Relaxed structures: ScVO4

In ScVO4, one V atom in 4 was replaced by Ge, Ru or Ir. All runs used one cell of 24 atoms, in which the atoms and the lattice relaxed.

Ge substituting for V in ScVO4 (C2/c), 1 in 4, spin-polarized, relaxed in r2SCAN (VASP):
24
Lattice="2.4329 -2.4345 5.3029 -2.4329 2.4345 5.3029 -4.8698 -4.873 0" pbc="T T T"
O -1.148 -0.821 1.736
O -3.703 -4.086 1.781
V -2.436 -4.872 2.66
Sc -4.869 -2.438 2.679
O -3.224 -6.141 3.538
O -1.648 -3.603 3.538
O -3.251 -1.291 3.552
O -1.617 1.288 3.552
O -4.065 -3.614 4.438
O -0.782 -1.266 4.403
Sc -2.423 -2.41 5.306
V -4.861 0.002 5.303
V -0.007 -0.004 5.303
Sc -2.445 2.408 5.306
O -3.602 -5.656 6.178
O -1.27 -4.088 6.178
O -3.612 -0.806 6.191
O -1.256 0.804 6.191
O -1.287 -1.616 7.039
O -3.601 -3.223 7.084
Ge -0.001 -2.435 7.944
Sc -2.434 -0.001 7.922
O -3.24 -3.695 9.741
O -1.653 -1.171 9.706

Ge substituting for V in ScVO4 (C2/c), 1 in 4, spin-polarized, relaxed in PBEsol (Quantum ESPRESSO):
24
Lattice="2.4357 -2.4275 5.2595 -2.4357 2.4275 5.2595 -4.8333 -4.8169 0" pbc="T T T"
V -2.405 -2.401 0.02
O -1.145 -0.826 1.704
O -3.684 -4.028 1.758
Sc -4.843 -2.399 2.662
O -3.182 -6.083 3.51
O -1.632 -3.57 3.51
O -3.237 -1.282 3.531
O -1.615 1.301 3.531
O -4.041 -3.572 4.407
O -0.773 -1.251 4.355
Sc -2.406 -2.385 5.257
V -0.012 -0.008 5.28
Sc -2.446 2.404 5.257
O -3.559 -5.611 6.134
O -1.255 -4.041 6.134
O -3.589 -0.803 6.155
O -1.263 0.822 6.155
O -3.566 -3.197 7.017
O -1.272 -1.582 6.963
V -4.843 -2.399 7.877
Ge 0.01 -2.418 7.874
Sc -2.426 0.01 7.857
O -1.644 -1.157 9.614
O -3.209 -3.654 9.666

Ru substituting for V in ScVO4 (C2/c), 1 in 4, spin-polarized, relaxed in r2SCAN (VASP):
24
Lattice="2.5511 -2.4893 5.2982 -2.5536 2.4799 5.2949 -4.7942 -4.6597 0.0052" pbc="T T T"
V -2.384 -2.329 0.141
O -1.072 -0.868 1.741
O -3.643 -3.823 1.761
Sc 0.061 -2.403 2.723
Sc -4.895 -2.257 2.675
O -3.065 -5.931 3.529
O -1.607 -3.537 3.526
O -1.74 1.341 3.549
O -3.246 -1.188 3.55
O -4.072 -3.476 4.469
O -0.757 -1.212 4.457
Sc -2.445 -2.294 5.283
Sc -2.532 2.445 5.275
V -0.04 0.005 5.432
O -3.659 -0.75 6.216
O -1.313 0.909 6.218
O -3.591 -5.639 6.27
O -1.073 -3.828 6.276
O -1.351 -1.45 7.038
O -3.576 -3.158 7.06
Ru 0.053 -2.418 7.687
V -4.891 -2.256 7.831
O -3.151 -3.514 9.766
O -1.676 -1.122 9.754

Ru substituting for V in ScVO4 (C2/c), 1 in 4, spin-polarized, relaxed in PBEsol (Quantum ESPRESSO):
24
Lattice="2.5703 -2.4922 5.2442 -2.5707 2.4926 5.2446 -4.7182 -4.5613 0" pbc="T T T"
V -2.347 -2.286 0.186
O -3.586 -3.698 1.724
O -1.087 -0.902 1.708
Sc -4.838 -2.169 2.645
Sc 0.091 -2.381 2.693
O -2.972 -5.835 3.482
O -1.564 -3.489 3.482
O -3.201 -1.138 3.521
O -1.757 1.361 3.52
O -4.022 -3.4 4.419
O -0.725 -1.178 4.414
Sc -2.405 -2.241 5.229
Sc -2.554 2.464 5.23
V -0.041 0.016 5.43
O -3.502 -5.59 6.213
O -1.034 -3.733 6.213
O -3.632 -0.75 6.17
O -1.328 0.973 6.169
O -3.521 -3.133 6.968
O -1.302 -1.368 6.952
Ru 0.092 -2.38 7.579
V -4.839 -2.169 7.701
O -3.085 -3.43 9.664
O -1.663 -1.091 9.659

Ir substituting for V in ScVO4 (C2/c), 1 in 4, spin-polarized, relaxed in r2SCAN (VASP):
24
Lattice="2.2797 -2.39 5.2704 -2.2797 2.39 5.2704 -5.0305 -5.2557 0" pbc="T T T"
Sc -0.007 -0.033 0.032
O -3.784 -4.424 1.826
O -1.128 -0.841 1.751
V -2.633 -5.137 2.862
Ir -2.397 -0.119 3.016
O -3.387 -1.675 3.452
O -1.408 1.438 3.452
O -3.645 -6.453 3.581
O -1.621 -3.82 3.581
O -1.071 -1.207 4.293
O -4.051 -3.943 4.41
V -4.955 -5.262 5.104
Sc -2.509 -2.595 5.303
O -3.818 -5.99 6.12
O -1.448 -4.284 6.12
O -3.655 -0.951 6.076
O -1.14 0.713 6.076
O -1.387 -1.787 7.022
O -3.762 -3.459 7.097
Sc -2.397 -0.119 7.831
Sc -2.633 -5.137 7.867
O -1.445 -1.421 9.563
O -3.495 -3.94 9.68
V -2.591 -2.622 10.374

Ir substituting for V in ScVO4 (C2/c), 1 in 4, spin-polarized, relaxed in PBEsol (Quantum ESPRESSO) (doubtful: it relaxed to a cell whose proportions differ from the given one's by over 8%):
24
Lattice="2.2553 -2.3632 5.2269 -2.2553 2.3632 5.2269 -5.0306 -5.248 0" pbc="T T T"
O -1.122 -0.837 1.731
O -3.788 -4.42 1.813
V -2.645 -5.118 2.859
Ir -2.385 -0.13 2.997
O -3.388 -1.674 3.423
O -1.382 1.413 3.423
O -3.681 -6.437 3.561
O -1.609 -3.798 3.561
O -1.084 -1.211 4.253
O -4.025 -3.931 4.368
V -4.939 -5.258 5.043
Sc -2.502 -2.58 5.259
Sc -2.269 2.319 5.259
O -3.647 -0.957 6.024
O -1.124 0.696 6.024
O -3.818 -5.969 6.079
O -1.472 -4.266 6.079
O -3.758 -3.452 7.039
O -1.394 -1.787 6.958
Sc -2.645 -5.118 7.81
Sc -2.385 -0.13 7.766
O -1.432 -1.413 9.48
O -3.521 -3.941 9.595
V -2.607 -2.614 10.27
